Relaxed structures: CdLa3O

A uniaxial stress strained CdLa3O along [110]. Positive strain is tensile. Indices refer to the conventional cell of the ordered crystal (Pm-3m). The atoms and the rest of the lattice relaxed, so that the only stress is the imposed one.

CdLa3O (Pm-3m), relaxed in AM05 (VASP):
{"group": "Pm-3m", "cell": {"a": 5.014}, "sites": [["Cd", "1a", 0, 0, 0], ["La", "3c", 0, 0.5, 0.5], ["O", "1b", 0.5, 0.5, 0.5]]}

CdLa3O (Pm-3m), relaxed in r2SCAN+D3(BJ) (our DFT code):
{"group": "Pm-3m", "cell": {"a": 5.056}, "sites": [["Cd", "1a", 0, 0, 0], ["La", "3c", 0, 0.5, 0.5], ["O", "1b", 0.5, 0.5, 0.5]]}

CdLa3O (Pm-3m), relaxed in OFR2 (VASP):
{"group": "Pm-3m", "cell": {"a": 5.028}, "sites": [["Cd", "1a", 0, 0, 0], ["La", "3c", 0, 0.5, 0.5], ["O", "1b", 0.5, 0.5, 0.5]]}

CdLa3O (Pm-3m), relaxed in optB88-vdW (SIESTA):
{"group": "Pm-3m", "cell": {"a": 5.08}, "sites": [["Cd", "1a", 0, 0, 0], ["La", "3c", 0, 0.5, 0.5], ["O", "1b", 0.5, 0.5, 0.5]]}

CdLa3O (Pm-3m), -1% uniaxial strain along [110], relaxed in r2SCAN (our DFT code):
{"group": "Cmmm", "cell": {"a": 7.117, "b": 7.211, "c": 5.095}, "sites": [["Cd", "2a", 0, 0, 0], ["La", "2b", 0, 0.5, 0], ["La", "4f", 0.25, 0.25, 0.5], ["O", "2c", 0, 0.5, 0.5]]}

CdLa3O (Pm-3m), -1% uniaxial strain along [110], relaxed in PBEsol (our DFT code):
{"group": "Cmmm", "cell": {"a": 7.01, "b": 7.109, "c": 5.017}, "sites": [["Cd", "2a", 0, 0, 0], ["La", "2b", 0, 0.5, 0], ["La", "4f", 0.25, 0.25, 0.5], ["O", "2c", 0, 0.5, 0.5]]}

CdLa3O (Pm-3m), -1% uniaxial strain along [110], relaxed in r2SCAN+D3(BJ) (our DFT code):
{"group": "Cmmm", "cell": {"a": 7.079, "b": 7.173, "c": 5.067}, "sites": [["Cd", "2a", 0, 0, 0], ["La", "2b", 0, 0.5, 0], ["La", "4f", 0.25, 0.25, 0.5], ["O", "2c", 0, 0.5, 0.5]]}

CdLa3O (Pm-3m), -1% uniaxial strain along [110], relaxed in OFR2 (VASP):
{"group": "Cmmm", "cell": {"a": 7.041, "b": 7.134, "c": 5.039}, "sites": [["Cd", "2a", 0, 0, 0], ["La", "2b", 0, 0.5, 0], ["La", "4f", 0.25, 0.25, 0.5], ["O", "2c", 0, 0.5, 0.5]]}

CdLa3O (Pm-3m), -1% uniaxial strain along [110], relaxed in HSE06 (our DFT code):
{"group": "Cmmm", "cell": {"a": 7.127, "b": 7.219, "c": 5.101}, "sites": [["Cd", "2a", 0, 0, 0], ["La", "2b", 0, 0.5, 0], ["La", "4f", 0.25, 0.25, 0.5], ["O", "2c", 0, 0.5, 0.5]]}

CdLa3O (Pm-3m), -1% uniaxial strain along [110], relaxed in HSE12s (our DFT code):
{"group": "Cmmm", "cell": {"a": 7.137, "b": 7.229, "c": 5.109}, "sites": [["Cd", "2a", 0, 0, 0], ["La", "2b", 0, 0.5, 0], ["La", "4f", 0.25, 0.25, 0.5], ["O", "2c", 0, 0.5, 0.5]]}

CdLa3O (Pm-3m), -1% uniaxial strain along [110], relaxed in optB88-vdW (SIESTA):
{"group": "Cmmm", "cell": {"a": 7.112, "b": 7.207, "c": 5.092}, "sites": [["Cd", "2a", 0, 0, 0], ["La", "2b", 0, 0.5, 0], ["La", "4f", 0.25, 0.25, 0.5], ["O", "2c", 0, 0.5, 0.5]]}

CdLa3O (Pm-3m), +1% uniaxial strain along [110], relaxed in r2SCAN (our DFT code):
{"group": "Cmmm", "cell": {"a": 7.169, "b": 7.261, "c": 5.072}, "sites": [["Cd", "2a", 0, 0, 0], ["La", "2b", 0, 0.5, 0], ["La", "4f", 0.25, 0.25, 0.5], ["O", "2c", 0, 0.5, 0.5]]}

CdLa3O (Pm-3m), +1% uniaxial strain along [110], relaxed in PBEsol (our DFT code):
{"group": "Cmmm", "cell": {"a": 7.053, "b": 7.151, "c": 4.997}, "sites": [["Cd", "2a", 0, 0, 0], ["La", "2b", 0, 0.5, 0], ["La", "4f", 0.25, 0.25, 0.5], ["O", "2c", 0, 0.5, 0.5]]}

CdLa3O (Pm-3m), +1% uniaxial strain along [110], relaxed in r2SCAN+D3(BJ) (our DFT code):
{"group": "Cmmm", "cell": {"a": 7.129, "b": 7.222, "c": 5.045}, "sites": [["Cd", "2a", 0, 0, 0], ["La", "2b", 0, 0.5, 0], ["La", "4f", 0.25, 0.25, 0.5], ["O", "2c", 0, 0.5, 0.5]]}

CdLa3O (Pm-3m), +1% uniaxial strain along [110], relaxed in OFR2 (VASP):
{"group": "Cmmm", "cell": {"a": 7.089, "b": 7.183, "c": 5.017}, "sites": [["Cd", "2a", 0, 0, 0], ["La", "2b", 0, 0.5, 0], ["La", "4f", 0.25, 0.25, 0.5], ["O", "2c", 0, 0.5, 0.5]]}

CdLa3O (Pm-3m), +1% uniaxial strain along [110], relaxed in HSE06 (our DFT code):
{"group": "Cmmm", "cell": {"a": 7.18, "b": 7.271, "c": 5.079}, "sites": [["Cd", "2a", 0, 0, 0], ["La", "2b", 0, 0.5, 0], ["La", "4f", 0.25, 0.25, 0.5], ["O", "2c", 0, 0.5, 0.5]]}

CdLa3O (Pm-3m), +1% uniaxial strain along [110], relaxed in HSE12s (our DFT code):
{"group": "Cmmm", "cell": {"a": 7.19, "b": 7.281, "c": 5.086}, "sites": [["Cd", "2a", 0, 0, 0], ["La", "2b", 0, 0.5, 0], ["La", "4f", 0.25, 0.25, 0.5], ["O", "2c", 0, 0.5, 0.5]]}

CdLa3O (Pm-3m), +1% uniaxial strain along [110], relaxed in optB88-vdW (SIESTA):
{"group": "Cmmm", "cell": {"a": 7.161, "b": 7.256, "c": 5.067}, "sites": [["Cd", "2a", 0, 0, 0], ["La", "2b", 0, 0.5, 0], ["La", "4f", 0.25, 0.25, 0.5], ["O", "2c", 0, 0.5, 0.5]]}

CdLa3O (Pm-3m), +2% uniaxial strain along [110], relaxed in r2SCAN (our DFT code):
{"group": "Cmmm", "cell": {"a": 7.15, "b": 7.333, "c": 5.06}, "sites": [["Cd", "2a", 0, 0, 0], ["La", "2b", 0, 0.5, 0], ["La", "4f", 0.25, 0.25, 0.5], ["O", "2c", 0, 0.5, 0.5]]}

CdLa3O (Pm-3m), +2% uniaxial strain along [110], relaxed in PBEsol (our DFT code):
{"group": "Cmmm", "cell": {"a": 7.027, "b": 7.222, "c": 4.987}, "sites": [["Cd", "2a", 0, 0, 0], ["La", "2b", 0, 0.5, 0], ["La", "4f", 0.25, 0.25, 0.5], ["O", "2c", 0, 0.5, 0.5]]}

CdLa3O (Pm-3m), +2% uniaxial strain along [110], relaxed in AM05 (VASP):
{"group": "Cmmm", "cell": {"a": 7.043, "b": 7.233, "c": 4.993}, "sites": [["Cd", "2a", 0, 0, 0], ["La", "2b", 0, 0.5, 0], ["La", "4f", 0.25, 0.25, 0.5], ["O", "2c", 0, 0.5, 0.5]]}

CdLa3O (Pm-3m), +2% uniaxial strain along [110], relaxed in r2SCAN+D3(BJ) (our DFT code):
{"group": "Cmmm", "cell": {"a": 7.108, "b": 7.293, "c": 5.033}, "sites": [["Cd", "2a", 0, 0, 0], ["La", "2b", 0, 0.5, 0], ["La", "4f", 0.25, 0.25, 0.5], ["O", "2c", 0, 0.5, 0.5]]}

CdLa3O (Pm-3m), +2% uniaxial strain along [110], relaxed in OFR2 (VASP):
{"group": "Cmmm", "cell": {"a": 7.064, "b": 7.254, "c": 5.007}, "sites": [["Cd", "2a", 0, 0, 0], ["La", "2b", 0, 0.5, 0], ["La", "4f", 0.25, 0.25, 0.5], ["O", "2c", 0, 0.5, 0.5]]}

CdLa3O (Pm-3m), +2% uniaxial strain along [110], relaxed in HSE06 (our DFT code):
{"group": "Cmmm", "cell": {"a": 7.161, "b": 7.343, "c": 5.067}, "sites": [["Cd", "2a", 0, 0, 0], ["La", "2b", 0, 0.5, 0], ["La", "4f", 0.25, 0.25, 0.5], ["O", "2c", 0, 0.5, 0.5]]}

CdLa3O (Pm-3m), +2% uniaxial strain along [110], relaxed in HSE12s (our DFT code):
{"group": "Cmmm", "cell": {"a": 7.172, "b": 7.353, "c": 5.073}, "sites": [["Cd", "2a", 0, 0, 0], ["La", "2b", 0, 0.5, 0], ["La", "4f", 0.25, 0.25, 0.5], ["O", "2c", 0, 0.5, 0.5]]}

CdLa3O (Pm-3m), +2% uniaxial strain along [110], relaxed in optB88-vdW (SIESTA):
{"group": "Cmmm", "cell": {"a": 7.14, "b": 7.328, "c": 5.053}, "sites": [["Cd", "2a", 0, 0, 0], ["La", "2b", 0, 0.5, 0], ["La", "4f", 0.25, 0.25, 0.5], ["O", "2c", 0, 0.5, 0.5]]}

CdLa3O (Pm-3m), +2% uniaxial strain along [110], other dimensions held, relaxed in r2SCAN (our DFT code):
{"group": "Cmmm", "cell": {"a": 7.189, "b": 7.333, "c": 5.084}, "sites": [["Cd", "2a", 0, 0, 0], ["La", "2b", 0, 0.5, 0], ["La", "4f", 0.25, 0.25, 0.5], ["O", "2c", 0, 0.5, 0.5]]}

CdLa3O (Pm-3m), +2% uniaxial strain along [110], other dimensions held, relaxed in PBEsol (our DFT code):
{"group": "Cmmm", "cell": {"a": 7.081, "b": 7.222, "c": 5.007}, "sites": [["Cd", "2a", 0, 0, 0], ["La", "2b", 0, 0.5, 0], ["La", "4f", 0.25, 0.25, 0.5], ["O", "2c", 0, 0.5, 0.5]]}

CdLa3O (Pm-3m), +2% uniaxial strain along [110], other dimensions held, relaxed in r2SCAN+D3(BJ) (our DFT code):
{"group": "Cmmm", "cell": {"a": 7.15, "b": 7.293, "c": 5.056}, "sites": [["Cd", "2a", 0, 0, 0], ["La", "2b", 0, 0.5, 0], ["La", "4f", 0.25, 0.25, 0.5], ["O", "2c", 0, 0.5, 0.5]]}

CdLa3O (Pm-3m), +2% uniaxial strain along [110], other dimensions held, relaxed in OFR2 (VASP):
{"group": "Cmmm", "cell": {"a": 7.112, "b": 7.254, "c": 5.029}, "sites": [["Cd", "2a", 0, 0, 0], ["La", "2b", 0, 0.5, 0], ["La", "4f", 0.25, 0.25, 0.5], ["O", "2c", 0, 0.5, 0.5]]}

CdLa3O (Pm-3m), +2% uniaxial strain along [110], other dimensions held, relaxed in HSE06 (our DFT code):
{"group": "Cmmm", "cell": {"a": 7.199, "b": 7.343, "c": 5.09}, "sites": [["Cd", "2a", 0, 0, 0], ["La", "2b", 0, 0.5, 0], ["La", "4f", 0.25, 0.25, 0.5], ["O", "2c", 0, 0.5, 0.5]]}

CdLa3O (Pm-3m), +2% uniaxial strain along [110], other dimensions held, relaxed in HSE12s (our DFT code):
{"group": "Cmmm", "cell": {"a": 7.209, "b": 7.353, "c": 5.098}, "sites": [["Cd", "2a", 0, 0, 0], ["La", "2b", 0, 0.5, 0], ["La", "4f", 0.25, 0.25, 0.5], ["O", "2c", 0, 0.5, 0.5]]}

CdLa3O (Pm-3m), +2% uniaxial strain along [110], other dimensions held, relaxed in optB88-vdW (SIESTA):
{"group": "Cmmm", "cell": {"a": 7.184, "b": 7.328, "c": 5.08}, "sites": [["Cd", "2a", 0, 0, 0], ["La", "2b", 0, 0.5, 0], ["La", "4f", 0.25, 0.25, 0.5], ["O", "2c", 0, 0.5, 0.5]]}
